Relaxed structures: Zr2InSn

One point defect at a time was put into Zr2InSn: Sn-on-In antisite; Sn vacancy. The perfect cell has 32 atoms. Its lattice was held, and the atoms relaxed.

Zr2InSn (P4/mmm), relaxed in r2SCAN+SOC:
{"group": "P4/mmm", "cell": {"a": 4.483, "c": 4.381}, "sites": [["In", "1a", 0, 0, 0], ["Sn", "1c", 0.5, 0.5, 0], ["Zr", "2e", 0, 0.5, 0.5]]}

A neutral Sn-on-In antisite in Zr2InSn (P4/mmm), 32-atom cell, relaxed in r2SCAN:
{"group": "I4/mmm", "cell": {"a": 8.976, "c": 17.515}, "sites": [["In", "2b", 0, 0, 0.5], ["In", "4c", 0, 0.5, 0], ["In", "4d", 0, 0.5, 0.25], ["In", "4e", 0, 0, 0.2494], ["Sn", "2a", 0, 0, 0], ["Sn", "8f", 0.25, 0.25, 0.25], ["Sn", "8h", 0.2469, 0.2469, 0.5], ["Zr", "16n", 0, 0.25, 0.1242], ["Zr", "16n", 0, 0.2502, 0.3746]]}

A neutral Sn-on-In antisite in Zr2InSn (P4/mmm), 32-atom cell, relaxed in PBEsol:
{"group": "I4/mmm", "cell": {"a": 8.9, "c": 17.279}, "sites": [["In", "2b", 0, 0, 0.5], ["In", "4c", 0, 0.5, 0], ["In", "4d", 0, 0.5, 0.25], ["In", "4e", 0, 0, 0.2494], ["Sn", "2a", 0, 0, 0], ["Sn", "8f", 0.25, 0.25, 0.25], ["Sn", "8h", 0.247, 0.247, 0.5], ["Zr", "16n", 0, 0.2501, 0.1243], ["Zr", "16n", 0, 0.2501, 0.3746]]}

A neutral Sn-on-In antisite in Zr2InSn (P4/mmm), 32-atom cell, relaxed in r2SCAN+SOC:
{"group": "I4/mmm", "cell": {"a": 8.967, "c": 17.526}, "sites": [["In", "2b", 0, 0, 0.5], ["In", "4c", 0, 0.5, 0], ["In", "4d", 0, 0.5, 0.25], ["In", "4e", 0, 0, 0.2494], ["Sn", "2a", 0, 0, 0], ["Sn", "8f", 0.25, 0.25, 0.25], ["Sn", "8h", 0.2469, 0.2469, 0.5], ["Zr", "16n", 0, 0.25, 0.1243], ["Zr", "16n", 0, 0.2502, 0.3745]]}

A neutral Sn vacancy in Zr2InSn (P4/mmm), 32-atom cell, relaxed in r2SCAN:
{"group": "I4/mmm", "cell": {"a": 8.976, "c": 17.515}, "sites": [["In", "8f", 0.25, 0.25, 0.25], ["In", "8h", 0.241, 0.241, 0], ["Sn", "2b", 0, 0, 0.5], ["Sn", "4c", 0, 0.5, 0], ["Sn", "4d", 0, 0.5, 0.25], ["Sn", "4e", 0, 0, 0.2481], ["Zr", "16n", 0, 0.2482, 0.3754], ["Zr", "16n", 0, 0.2518, 0.1237]]}

A neutral Sn vacancy in Zr2InSn (P4/mmm), 32-atom cell, relaxed in PBEsol:
{"group": "I4/mmm", "cell": {"a": 8.9, "c": 17.279}, "sites": [["In", "8f", 0.25, 0.25, 0.25], ["In", "8h", 0.2413, 0.2413, 0.5], ["Sn", "2a", 0, 0, 0], ["Sn", "4c", 0, 0.5, 0], ["Sn", "4d", 0, 0.5, 0.25], ["Sn", "4e", 0, 0, 0.2514], ["Zr", "16n", 0, 0.2485, 0.1244], ["Zr", "16n", 0, 0.2511, 0.3764]]}

A neutral Sn vacancy in Zr2InSn (P4/mmm), 32-atom cell, relaxed in r2SCAN+SOC:
{"group": "I4/mmm", "cell": {"a": 8.967, "c": 17.526}, "sites": [["In", "8f", 0.25, 0.25, 0.25], ["In", "8h", 0.241, 0.241, 0.5], ["Sn", "2a", 0, 0, 0], ["Sn", "4c", 0, 0.5, 0], ["Sn", "4d", 0, 0.5, 0.25], ["Sn", "4e", 0, 0, 0.2519], ["Zr", "16n", 0, 0.2484, 0.1247], ["Zr", "16n", 0, 0.2518, 0.3764]]}
